Relaxed structures: Ga3AlP4

In Ga3AlP4, one P atom in 16 (next to 4 Ga) was replaced by C, Si or Sb. All runs used one cell of 32 atoms, in which the atoms and the lattice relaxed.

Ga3AlP4 (P-4m2), relaxed in r2SCAN+D3(BJ) (our DFT code):
{"group": "P-4m2", "cell": {"a": 3.846, "c": 10.857}, "sites": [["Al", "1d", 0, 0, 0.5], ["Ga", "1a", 0, 0, 0], ["Ga", "2f", 0.5, 0.5, 0.2494], ["P", "2g", 0, 0.5, 0.3747], ["P", "2g", 0, 0.5, 0.8753]]}

C substituting for P (next to 4 Ga) in Ga3AlP4 (P-4m2), 1 in 16, relaxed in r2SCAN (our DFT code):
32
Lattice="0 7.6181 0 -7.6304 0 0 3.8152 3.8091 10.8625" pbc="T T T"
Ga -7.39 7.618 0.196
Ga -4.056 7.618 0.196
P -1.908 7.618 1.315
P -5.723 3.809 1.387
P -1.908 3.809 1.353
C -5.723 7.618 1.352
Ga -5.723 1.664 2.517
Ga -5.723 5.954 2.517
Ga -1.908 1.873 2.718
Ga -1.908 5.745 2.718
P -3.866 1.874 4.018
P 0.05 1.874 4.018
P -3.866 5.744 4.018
P 0.05 5.744 4.018
Al -3.85 3.809 5.364
Al 0.035 3.809 5.364
Al -3.831 7.618 5.438
Al 0.016 7.618 5.438
P -1.908 3.809 6.724
P 1.908 3.809 6.794
P -1.908 7.618 6.792
P 1.908 7.618 6.866
Ga -1.908 5.7 8.146
Ga -1.908 9.537 8.146
Ga 1.908 5.676 8.222
Ga 1.908 9.56 8.222
P -3.785 5.664 9.556
P -0.031 5.664 9.556
P -3.785 9.572 9.556
P -0.031 9.572 9.556
Ga -3.786 7.618 10.86
Ga -0.03 7.618 10.86

C substituting for P (next to 4 Ga) in Ga3AlP4 (P-4m2), 1 in 16, relaxed in PBE (VASP):
32
Lattice="0 7.6853 0 -7.6945 0 0 3.8472 3.8426 10.9519" pbc="T T T"
Ga -7.45 7.685 0.199
Ga -4.091 7.685 0.199
P -1.924 7.685 1.327
P -5.771 3.843 1.404
P -1.924 3.843 1.368
C -5.771 7.685 1.366
Ga -5.771 1.677 2.543
Ga -5.771 6.008 2.543
Ga -1.924 1.889 2.746
Ga -1.924 5.797 2.746
P -3.899 1.892 4.06
P 0.052 1.892 4.06
P -3.899 5.794 4.06
P 0.052 5.794 4.06
Al -3.882 3.843 5.408
Al 0.035 3.843 5.408
Al -3.863 7.685 5.482
Al 0.016 7.685 5.482
P -1.924 3.843 6.77
P 1.924 3.843 6.841
P -1.924 7.685 6.838
P 1.924 7.685 6.912
Ga -1.924 5.75 8.207
Ga -1.924 9.62 8.207
Ga 1.924 5.727 8.283
Ga 1.924 9.643 8.283
P -3.817 5.713 9.633
P -0.031 5.713 9.633
P -3.817 9.657 9.633
P -0.031 9.657 9.633
Ga -3.816 7.685 10.949
Ga -0.031 7.685 10.949

C substituting for P (next to 4 Ga) in Ga3AlP4 (P-4m2), 1 in 16, relaxed in r2SCAN+D3(BJ) (our DFT code):
32
Lattice="0 7.5837 0 -7.5967 0 0 3.7984 3.7919 10.8164" pbc="T T T"
Ga -7.358 7.584 0.196
Ga -4.037 7.584 0.196
P -1.899 3.792 1.347
C -5.698 7.584 1.345
P -1.899 7.584 1.306
P -5.698 3.792 1.384
Ga -5.698 1.657 2.506
Ga -5.698 5.927 2.506
Ga -1.899 1.864 2.707
Ga -1.899 5.719 2.707
P -3.85 1.866 4
P 0.052 1.866 4
P -3.85 5.718 4
P 0.052 5.718 4
Al -3.834 3.792 5.34
Al 0.036 3.792 5.34
Al -3.815 7.584 5.416
Al 0.017 7.584 5.416
P -1.899 3.792 6.694
P 1.899 3.792 6.766
P -1.899 7.584 6.764
P 1.899 7.584 6.84
Ga -1.899 5.673 8.111
Ga -1.899 9.495 8.111
Ga 1.899 5.65 8.188
Ga 1.899 9.517 8.188
P -3.768 5.637 9.516
P -0.031 5.637 9.516
P -3.768 9.53 9.516
P -0.031 9.53 9.516
Ga -3.769 7.584 10.813
Ga -0.03 7.584 10.813

Si substituting for P (next to 4 Ga) in Ga3AlP4 (P-4m2), 1 in 16, spin-polarized, relaxed in r2SCAN (our DFT code):
32
Lattice="0 7.7071 0 -7.702 0 0 3.851 3.8535 11.0239" pbc="T T T"
Ga -3.85 3.854 0.007
Ga -0.001 3.854 0.007
P -5.777 3.854 1.382
P -1.926 3.854 1.375
Si -5.777 7.707 1.374
P -1.926 7.707 1.368
Ga -1.926 1.928 2.744
Ga -1.926 5.779 2.744
Ga -5.777 1.928 2.794
Ga -5.777 5.779 2.794
P -3.835 1.944 4.147
P -0.016 1.944 4.147
P -3.835 5.763 4.147
P -0.016 5.763 4.147
Al -3.832 3.854 5.54
Al -0.019 3.854 5.54
Al -3.838 7.707 5.499
Al -0.013 7.707 5.499
P 1.926 7.707 6.849
P -1.926 3.854 6.935
P 1.926 3.854 6.893
P -1.926 7.707 6.896
Ga 1.926 5.8 8.242
Ga 1.926 9.614 8.242
Ga -1.926 5.792 8.287
Ga -1.926 9.622 8.287
P -3.87 5.794 9.635
P 0.019 5.794 9.635
P -3.87 9.62 9.635
P 0.019 9.62 9.635
Ga -3.853 3.854 10.979
Ga 0.002 3.854 10.979

Si substituting for P (next to 4 Ga) in Ga3AlP4 (P-4m2), 1 in 16, spin-polarized, relaxed in PBE (VASP):
32
Lattice="0 7.7734 0 -7.7712 0 0 3.8856 3.8867 11.1165" pbc="T T T"
Ga -3.884 3.887 0.007
Ga -0.001 3.887 0.007
P -5.828 3.887 1.397
P -1.943 3.887 1.39
Si -5.828 7.773 1.387
P -1.943 7.773 1.382
Ga -5.828 1.942 2.824
Ga -1.943 1.945 2.773
Ga -5.828 5.832 2.824
Ga -1.943 5.829 2.773
P -3.87 1.961 4.191
P -0.016 1.961 4.191
P -3.87 5.812 4.191
P -0.016 5.812 4.191
Al -3.872 7.773 5.546
Al -0.013 7.773 5.546
Al -3.866 3.887 5.587
Al -0.019 3.887 5.587
P 1.943 3.887 6.941
P -1.943 7.773 6.944
P 1.943 7.773 6.896
P -1.943 3.887 6.984
Ga 1.943 5.851 8.304
Ga 1.943 9.696 8.304
Ga -1.943 5.842 8.35
Ga -1.943 9.705 8.35
P -3.905 5.844 9.713
P 0.019 5.844 9.713
P -3.905 9.703 9.713
P 0.019 9.703 9.713
Ga -3.886 3.887 11.073
Ga 0 3.887 11.073

Si substituting for P (next to 4 Ga) in Ga3AlP4 (P-4m2), 1 in 16, spin-polarized, relaxed in r2SCAN+D3(BJ) (our DFT code):
32
Lattice="0 7.6732 0 -7.667 0 0 3.8335 3.8366 10.976" pbc="T T T"
Ga -3.833 3.837 0.008
Ga -0.001 3.837 0.008
P -5.75 3.837 1.377
P -1.917 3.837 1.369
Si -5.75 7.673 1.369
P -1.917 7.673 1.361
Ga -1.917 1.92 2.731
Ga -1.917 5.753 2.731
Ga -5.75 1.92 2.782
Ga -5.75 5.754 2.782
P -3.817 1.936 4.128
P -0.016 1.936 4.128
P -3.817 5.737 4.128
P -0.016 5.737 4.128
Al -3.814 3.837 5.516
Al -0.019 3.837 5.516
Al -3.82 7.673 5.475
Al -0.013 7.673 5.475
P 1.917 7.673 6.819
P -1.917 3.837 6.907
P 1.917 3.837 6.864
P -1.917 7.673 6.866
Ga 1.917 5.775 8.205
Ga 1.917 9.571 8.205
Ga -1.917 5.767 8.252
Ga -1.917 9.58 8.252
P -3.853 5.769 9.593
P 0.019 5.769 9.593
P -3.853 9.577 9.593
P 0.019 9.577 9.593
Ga -3.836 3.837 10.93
Ga 0.002 3.837 10.93

Sb substituting for P (next to 4 Ga) in Ga3AlP4 (P-4m2), 1 in 16, relaxed in r2SCAN (our DFT code):
32
Lattice="0 7.7878 0 -7.787 0 0 3.8935 3.8939 10.9756" pbc="T T T"
Ga -3.884 3.894 0.008
Ga -0.009 3.894 0.008
P -5.84 3.894 1.378
P -1.947 3.894 1.369
Sb -5.84 7.788 1.367
P -1.947 7.788 1.362
Ga -1.947 1.957 2.73
Ga -1.947 5.831 2.73
Ga -5.84 2.074 2.859
Ga -5.84 5.714 2.859
P -3.859 1.977 4.151
P -0.034 1.977 4.151
P -3.859 5.811 4.151
P -0.034 5.811 4.151
Al -3.859 3.894 5.542
Al -0.035 3.894 5.542
Al -3.876 7.788 5.471
Al -0.017 7.788 5.471
P 1.947 7.788 6.787
P -1.947 3.894 6.931
P 1.947 3.894 6.86
P -1.947 7.788 6.864
Ga 1.947 5.879 8.18
Ga 1.947 9.696 8.18
Ga -1.947 5.855 8.255
Ga -1.947 9.721 8.255
P -3.925 5.873 9.571
P 0.032 5.873 9.571
P -3.925 9.702 9.571
P 0.032 9.702 9.571
Ga 0.129 3.894 10.856
Ga 3.765 3.894 10.856

Sb substituting for P (next to 4 Ga) in Ga3AlP4 (P-4m2), 1 in 16, relaxed in PBE (VASP):
32
Lattice="0 7.8579 0 -7.8572 0 0 3.9286 3.929 11.0681" pbc="T T T"
Ga -3.919 3.929 0.008
Ga -0.009 3.929 0.008
P -5.893 3.929 1.394
P -1.964 3.929 1.383
Sb -5.893 7.858 1.383
P -1.964 7.858 1.376
Ga -1.964 1.974 2.759
Ga -1.964 5.884 2.759
Ga -5.893 2.094 2.891
Ga -5.893 5.764 2.891
P -3.893 1.995 4.197
P -0.035 1.995 4.197
P -3.893 5.863 4.197
P -0.035 5.863 4.197
Al -3.911 7.858 5.517
Al -0.017 7.858 5.517
Al -3.893 3.929 5.589
Al -0.035 3.929 5.589
P 1.964 7.858 6.835
P 1.964 3.929 6.908
P -1.964 7.858 6.912
P -1.964 3.929 6.979
Ga 1.964 5.933 8.242
Ga 1.964 9.783 8.242
Ga -1.964 5.907 8.318
Ga -1.964 9.809 8.318
P -3.961 5.926 9.647
P 0.032 5.926 9.647
P -3.961 9.79 9.647
P 0.032 9.79 9.647
Ga 0.131 3.929 10.946
Ga 3.797 3.929 10.946

Sb substituting for P (next to 4 Ga) in Ga3AlP4 (P-4m2), 1 in 16, relaxed in r2SCAN+D3(BJ) (our DFT code):
32
Lattice="0 7.7533 0 -7.7524 0 0 3.8762 3.8767 10.9254" pbc="T T T"
Ga -3.867 3.877 0.009
Ga -0.009 3.877 0.009
P -5.814 3.877 1.371
P -1.938 3.877 1.362
Sb -5.814 7.753 1.361
P -1.938 7.753 1.356
Ga -1.938 1.948 2.717
Ga -1.938 5.805 2.717
Ga -5.814 2.066 2.847
Ga -5.814 5.687 2.847
P -3.841 1.969 4.132
P -0.035 1.969 4.132
P -3.841 5.785 4.132
P -0.035 5.785 4.132
Al -3.858 7.753 5.445
Al -0.018 7.753 5.445
Al -3.841 3.877 5.518
Al -0.036 3.877 5.518
P 1.938 3.877 6.829
P -1.938 7.753 6.834
P 1.938 7.753 6.754
P -1.938 3.877 6.902
Ga 1.938 5.854 8.142
Ga 1.938 9.653 8.142
Ga -1.938 5.83 8.219
Ga -1.938 9.677 8.219
P -3.908 5.848 9.527
P 0.032 5.848 9.527
P -3.908 9.658 9.527
P 0.032 9.658 9.527
Ga 0.129 3.877 10.805
Ga 3.747 3.877 10.805
